Relaxed structures: ZnSnO3

In ZnSnO3, one Zn atom in 8 was replaced by Ge or Se. All runs used one cell of 40 atoms, in which the atoms and the lattice relaxed.

ZnSnO3 (R-3), relaxed in HSE06:
{"group": "R-3", "cell": {"a": 5.293, "c": 14.119}, "sites": [["O", "18f", 0.0089, 0.7017, 0.2526], ["Sn", "6c", 0, 0, 0.3496], ["Zn", "6c", 0, 0, 0.1349]]}

ZnSnO3 (R-3), relaxed in r2SCAN0:
{"group": "R-3", "cell": {"a": 5.256, "c": 13.992}, "sites": [["O", "18f", 0.0083, 0.7016, 0.2524], ["Sn", "6c", 0, 0, 0.35], ["Zn", "6c", 0, 0, 0.1357]]}

Ge substituting for Zn in ZnSnO3 (R-3), 1 in 8, relaxed in HSE06:
{"group": "R3", "cell": {"a": 10.638, "c": 14.282}, "sites": [["Ge", "3a", 0, 0, 0.8648], ["O", "9b", 0.0053, 0.3501, 0.7485], ["O", "9b", 0.0125, 0.8293, 0.0799], ["O", "9b", 0.018, 0.1796, 0.5845], ["O", "9b", 0.0187, 0.677, 0.5855], ["O", "9b", 0.1527, 0.0034, 0.2544], ["O", "9b", 0.1543, 0.4754, 0.5882], ["O", "9b", 0.156, 0.155, 0.7408], ["O", "9b", 0.1729, 0.6849, 0.0813], ["Sn", "3a", 0, 0, 0.3491], ["Sn", "3a", 0, 0, 0.6476], ["Sn", "9b", 0.0006, 0.5006, 0.3489], ["Sn", "9b", 0.1674, 0.3356, 0.9869], ["Zn", "3a", 0, 0, 0.1349], ["Zn", "9b", 0.0007, 0.5012, 0.8682], ["Zn", "9b", 0.0044, 0.5012, 0.1341]]}

Ge substituting for Zn in ZnSnO3 (R-3), 1 in 8, relaxed in PBEsol:
{"group": "R3", "cell": {"a": 10.669, "c": 14.155}, "sites": [["Ge", "3a", 0, 0, 0.862], ["O", "9b", 0.004, 0.3506, 0.7499], ["O", "9b", 0.0138, 0.8303, 0.0817], ["O", "9b", 0.0175, 0.1811, 0.5834], ["O", "9b", 0.0184, 0.6792, 0.5844], ["O", "9b", 0.1516, 0.0026, 0.2525], ["O", "9b", 0.1535, 0.1523, 0.7443], ["O", "9b", 0.1564, 0.4763, 0.586], ["O", "9b", 0.1715, 0.6847, 0.0828], ["Sn", "3a", 0, 0, 0.3502], ["Sn", "3a", 0, 0, 0.6449], ["Sn", "9b", 0.0006, 0.5005, 0.3506], ["Sn", "9b", 0.1677, 0.3355, 0.9851], ["Zn", "3a", 0, 0, 0.1353], ["Zn", "9b", 0.0015, 0.5015, 0.867], ["Zn", "9b", 0.0048, 0.5013, 0.1347]]}

Ge substituting for Zn in ZnSnO3 (R-3), 1 in 8, relaxed in r2SCAN:
{"group": "R3", "cell": {"a": 10.654, "c": 14.203}, "sites": [["Ge", "3a", 0, 0, 0.8649], ["O", "9b", 0.0046, 0.3502, 0.7493], ["O", "9b", 0.0131, 0.8301, 0.0805], ["O", "9b", 0.0178, 0.1801, 0.5839], ["O", "9b", 0.0185, 0.6778, 0.5847], ["O", "9b", 0.152, 0.0026, 0.2535], ["O", "9b", 0.1545, 0.475, 0.5869], ["O", "9b", 0.156, 0.1542, 0.742], ["O", "9b", 0.1722, 0.6848, 0.0822], ["Sn", "3a", 0, 0, 0.3499], ["Sn", "3a", 0, 0, 0.6468], ["Sn", "9b", 0.0007, 0.5006, 0.3498], ["Sn", "9b", 0.1676, 0.3358, 0.986], ["Zn", "3a", 0, 0, 0.1357], ["Zn", "9b", 0.0008, 0.5011, 0.8673], ["Zn", "9b", 0.0045, 0.5011, 0.1348]]}

Ge substituting for Zn in ZnSnO3 (R-3), 1 in 8, relaxed in r2SCAN+D3(BJ)-ATM:
{"group": "R3", "cell": {"a": 10.637, "c": 14.15}, "sites": [["Ge", "3a", 0, 0, 0.8647], ["O", "9b", 0.0046, 0.3505, 0.7495], ["O", "9b", 0.0132, 0.8303, 0.0806], ["O", "9b", 0.0177, 0.1801, 0.5839], ["O", "9b", 0.0185, 0.678, 0.5845], ["O", "9b", 0.1518, 0.0025, 0.2533], ["O", "9b", 0.1541, 0.4744, 0.5865], ["O", "9b", 0.1558, 0.154, 0.7424], ["O", "9b", 0.172, 0.6848, 0.0824], ["Sn", "3a", 0, 0, 0.3502], ["Sn", "3a", 0, 0, 0.6466], ["Sn", "9b", 0.0007, 0.5006, 0.35], ["Sn", "9b", 0.1677, 0.3358, 0.9857], ["Zn", "3a", 0, 0, 0.1359], ["Zn", "9b", 0.0008, 0.5011, 0.8671], ["Zn", "9b", 0.0044, 0.5011, 0.135]]}

Ge substituting for Zn in ZnSnO3 (R-3), 1 in 8, relaxed in r2SCAN0:
{"group": "R3", "cell": {"a": 10.566, "c": 14.15}, "sites": [["Ge", "3a", 0, 0, 0.8662], ["O", "9b", 0.0052, 0.3502, 0.7488], ["O", "9b", 0.0128, 0.8299, 0.0797], ["O", "9b", 0.0182, 0.1797, 0.5843], ["O", "9b", 0.0188, 0.6769, 0.5849], ["O", "9b", 0.1521, 0.0027, 0.2543], ["O", "9b", 0.1533, 0.4741, 0.5878], ["O", "9b", 0.1574, 0.1552, 0.7401], ["O", "9b", 0.1728, 0.6851, 0.0817], ["Sn", "3a", 0, 0, 0.3499], ["Sn", "3a", 0, 0, 0.6477], ["Sn", "9b", 0.0007, 0.5007, 0.3493], ["Sn", "9b", 0.1675, 0.3359, 0.9865], ["Zn", "3a", 0, 0, 0.1364], ["Zn", "9b", 0.0003, 0.5009, 0.8671], ["Zn", "9b", 0.0042, 0.501, 0.1353]]}

Se substituting for Zn in ZnSnO3 (R-3), 1 in 8, relaxed in HSE06:
{"group": "R3", "cell": {"a": 10.67, "c": 14.219}, "sites": [["O", "9b", 0.0077, 0.3519, 0.746], ["O", "9b", 0.0126, 0.8264, 0.0795], ["O", "9b", 0.0188, 0.1788, 0.5853], ["O", "9b", 0.0203, 0.6752, 0.584], ["O", "9b", 0.151, 0.4725, 0.5818], ["O", "9b", 0.1532, 0.0019, 0.2539], ["O", "9b", 0.1625, 0.1584, 0.7382], ["O", "9b", 0.1736, 0.6843, 0.0811], ["Se", "3a", 0, 0, 0.9086], ["Sn", "3a", 0, 0, 0.3475], ["Sn", "3a", 0, 0, 0.6565], ["Sn", "9b", 0.0028, 0.5033, 0.3481], ["Sn", "9b", 0.1689, 0.3383, 0.9871], ["Zn", "3a", 0, 0, 0.1249], ["Zn", "9b", 0.0018, 0.499, 0.1317], ["Zn", "9b", 0.1661, 0.8296, 0.204]]}

Se substituting for Zn in ZnSnO3 (R-3), 1 in 8, relaxed in PBEsol:
{"group": "R3", "cell": {"a": 10.704, "c": 14.082}, "sites": [["O", "9b", 0.0062, 0.3524, 0.7476], ["O", "9b", 0.0137, 0.828, 0.0808], ["O", "9b", 0.0184, 0.1796, 0.5844], ["O", "9b", 0.0199, 0.677, 0.5825], ["O", "9b", 0.1507, 0.4711, 0.5794], ["O", "9b", 0.1518, 0.001, 0.2518], ["O", "9b", 0.162, 0.1576, 0.7411], ["O", "9b", 0.1726, 0.6844, 0.0828], ["Se", "3a", 0, 0, 0.9068], ["Sn", "3a", 0, 0, 0.3488], ["Sn", "3a", 0, 0, 0.6562], ["Sn", "9b", 0.0027, 0.5031, 0.3497], ["Sn", "9b", 0.1691, 0.8307, 0.9855], ["Zn", "3a", 0, 0, 0.1267], ["Zn", "9b", 0.0029, 0.4997, 0.1317], ["Zn", "9b", 0.1665, 0.8301, 0.2032]]}

Se substituting for Zn in ZnSnO3 (R-3), 1 in 8, relaxed in r2SCAN:
{"group": "R3", "cell": {"a": 10.685, "c": 14.138}, "sites": [["O", "9b", 0.0069, 0.3521, 0.7469], ["O", "9b", 0.0132, 0.8272, 0.0804], ["O", "9b", 0.0185, 0.1792, 0.5847], ["O", "9b", 0.0202, 0.6759, 0.5831], ["O", "9b", 0.1499, 0.4708, 0.5804], ["O", "9b", 0.1523, 0.0012, 0.2529], ["O", "9b", 0.1631, 0.1581, 0.7391], ["O", "9b", 0.173, 0.6842, 0.082], ["Se", "3a", 0, 0, 0.9077], ["Sn", "3a", 0, 0, 0.3484], ["Sn", "3a", 0, 0, 0.6563], ["Sn", "9b", 0.0028, 0.5032, 0.349], ["Sn", "9b", 0.1691, 0.3384, 0.9863], ["Zn", "3a", 0, 0, 0.1271], ["Zn", "9b", 0.0024, 0.4993, 0.1322], ["Zn", "9b", 0.1662, 0.8297, 0.2031]]}

Se substituting for Zn in ZnSnO3 (R-3), 1 in 8, relaxed in r2SCAN+D3(BJ)-ATM:
{"group": "R3", "cell": {"a": 10.667, "c": 14.082}, "sites": [["O", "9b", 0.0068, 0.3523, 0.7471], ["O", "9b", 0.0133, 0.8272, 0.0807], ["O", "9b", 0.0185, 0.1792, 0.5846], ["O", "9b", 0.0204, 0.6762, 0.5829], ["O", "9b", 0.1498, 0.4707, 0.5801], ["O", "9b", 0.1522, 0.0011, 0.2526], ["O", "9b", 0.1632, 0.158, 0.7394], ["O", "9b", 0.173, 0.6843, 0.0822], ["Se", "3a", 0, 0, 0.9074], ["Sn", "3a", 0, 0, 0.3486], ["Sn", "3a", 0, 0, 0.6563], ["Sn", "9b", 0.0028, 0.5031, 0.3493], ["Sn", "9b", 0.1692, 0.3384, 0.986], ["Zn", "3a", 0, 0, 0.1275], ["Zn", "9b", 0.0026, 0.4994, 0.1325], ["Zn", "9b", 0.1662, 0.8297, 0.2027]]}

Se substituting for Zn in ZnSnO3 (R-3), 1 in 8, relaxed in r2SCAN0:
{"group": "R3", "cell": {"a": 10.598, "c": 14.072}, "sites": [["O", "9b", 0.0073, 0.3522, 0.7463], ["O", "9b", 0.0129, 0.827, 0.0795], ["O", "9b", 0.0189, 0.179, 0.5852], ["O", "9b", 0.0205, 0.6756, 0.5836], ["O", "9b", 0.1505, 0.4719, 0.5813], ["O", "9b", 0.1524, 0.0014, 0.2535], ["O", "9b", 0.1631, 0.1583, 0.7384], ["O", "9b", 0.1734, 0.6846, 0.0814], ["Se", "3a", 0, 0, 0.9079], ["Sn", "3a", 0, 0, 0.3485], ["Sn", "3a", 0, 0, 0.6564], ["Sn", "9b", 0.0028, 0.5032, 0.3488], ["Sn", "9b", 0.169, 0.3384, 0.9864], ["Zn", "3a", 0, 0, 0.1286], ["Zn", "9b", 0.0021, 0.4992, 0.1329], ["Zn", "9b", 0.1663, 0.8296, 0.2023]]}
